Computed properties of Y3Hf2ZrP6 (C2/m)

Y3Hf2ZrP6 was derived from YHfP2 (R-3m) by replacing 33.3% of the Hf by Zr in an ordered pattern.

Method
r2SCAN: meta-GGA DFT, gave the structure
HSE06: hybrid DFT, relaxed for itself
PBEsol: plane-wave DFT, relaxed for itself

Computing times, on virtual CPUs of a shared AMD EPYC server
Method | k-points | One run
r2SCAN | 6×6×5 | 1.9 min on 1 CPU
PBEsol | 6×6×5 | 74 s on 1 CPU
r2SCAN+SOC | 6×6×5 | 1.8 min on 2 CPUs
HSE06 | 6×6×5 | 57 s on 8 CPUs
One run is the wall time to compute the 12-atom cell from scratch, at fixed geometry with those k-points, plus any analysis of its bands, orbitals and charges, which differs between methods.

The formation energy's elemental references include orthorhombic P. HSE06 tends to make a metal's bands too wide and its moments too large, so a GGA is often nearer to measurement. The density of states is a broadened average over interpolated bands, and can be 20% or more from the value at the Fermi level itself.

Structure
The crystal is monoclinic (C2/m). Its primitive cell in POSCAR format:
Y3Hf2ZrP6
1.0
5.7544 -3.3223 -0.0001
5.7541 3.3217 0
-1.9182 1.1075 6.334
P Y Zr Hf
6 3 1 2
Direct
0.241 0 0.7318
0.5775 0.336 0.7325
0.9135 0.664 0.7325
0.4225 0.664 0.2675
0.759 0 0.2682
0.0865 0.336 0.2675
0 0 0
0.3341 0.3317 0
0.6659 0.6683 0
0.5 0 0.5
0.8328 0.3343 0.5
0.1672 0.6657 0.5

Stability
At 0 K, r2SCAN finds no imaginary vibration at the zone centre.

Properties
Property | Method and value
Formation energy (eV/atom) | r2SCAN gives −1.671, HSE06 gives −1.659, PBEsol gives −1.541
Volume per atom (Å³) | r2SCAN gives 20.18, HSE06 gives 19.99, PBEsol gives 19.50
Bulk modulus (GPa) | PBEsol gives 120
Density of states within 0.4 eV of E_F (states/eV per atom) | r2SCAN gives 0.34, HSE06 gives 0.30, PBEsol gives 0.35
Shear modulus (GPa) | PBEsol gives 73
Debye temperature from elasticity (K) | PBEsol gives 414

It has no band gap in r2SCAN, and the states at the Fermi level are mainly Hf d, Y d and Zr d. It has none in HSE06 either.